Relaxed structures: In

In pure In, every In atom was replaced by Pd, Ag or Au. Each began in the structure of In, and the atoms and the lattice relaxed within its symmetry.

In (R-3m), relaxed in optPBE-vdW (VASP):
{"group": "R-3m", "cell": {"a": 3.433, "c": 25.046}, "sites": [["In", "3a", 0, 0, 0], ["In", "6c", 0, 0, 0.2217]]}

In (R-3m), relaxed in WC (Quantum ESPRESSO):
{"group": "R-3m", "cell": {"a": 3.316, "c": 24.36}, "sites": [["In", "3a", 0, 0, 0], ["In", "6c", 0, 0, 0.222]]}

In (R-3m), relaxed in vdW-DF-C09 (SIESTA):
{"group": "R-3m", "cell": {"a": 3.34, "c": 24.46}, "sites": [["In", "3a", 0, 0, 0], ["In", "6c", 0, 0, 0.2219]]}

Pd (R-3m), relaxed in optPBE-vdW (VASP):
{"group": "R-3m", "cell": {"a": 2.787, "c": 20.787}, "sites": [["Pd", "3a", 0, 0, 0], ["Pd", "6c", 0, 0, 0.2224]]}

Pd (R-3m), relaxed in HSE06 (our DFT code):
{"group": "R-3m", "cell": {"a": 2.732, "c": 20.826}, "sites": [["Pd", "3a", 0, 0, 0], ["Pd", "6c", 0, 0, 0.2224]]}

Ag (R-3m), relaxed in optPBE-vdW (VASP):
{"group": "R-3m", "cell": {"a": 2.947, "c": 21.605}, "sites": [["Ag", "3a", 0, 0, 0], ["Ag", "6c", 0, 0, 0.2223]]}

Au (R-3m), relaxed in WC (Quantum ESPRESSO):
{"group": "R-3m", "cell": {"a": 2.882, "c": 21.426}, "sites": [["Au", "3a", 0, 0, 0], ["Au", "6c", 0, 0, 0.2224]]}

Au (R-3m), relaxed in HSE06 (our DFT code):
{"group": "R-3m", "cell": {"a": 2.896, "c": 21.782}, "sites": [["Au", "3a", 0, 0, 0], ["Au", "6c", 0, 0, 0.2224]]}

Au (R-3m), relaxed in vdW-DF-C09 (SIESTA):
{"group": "R-3m", "cell": {"a": 2.89, "c": 21.304}, "sites": [["Au", "3a", 0, 0, 0], ["Au", "6c", 0, 0, 0.2224]]}
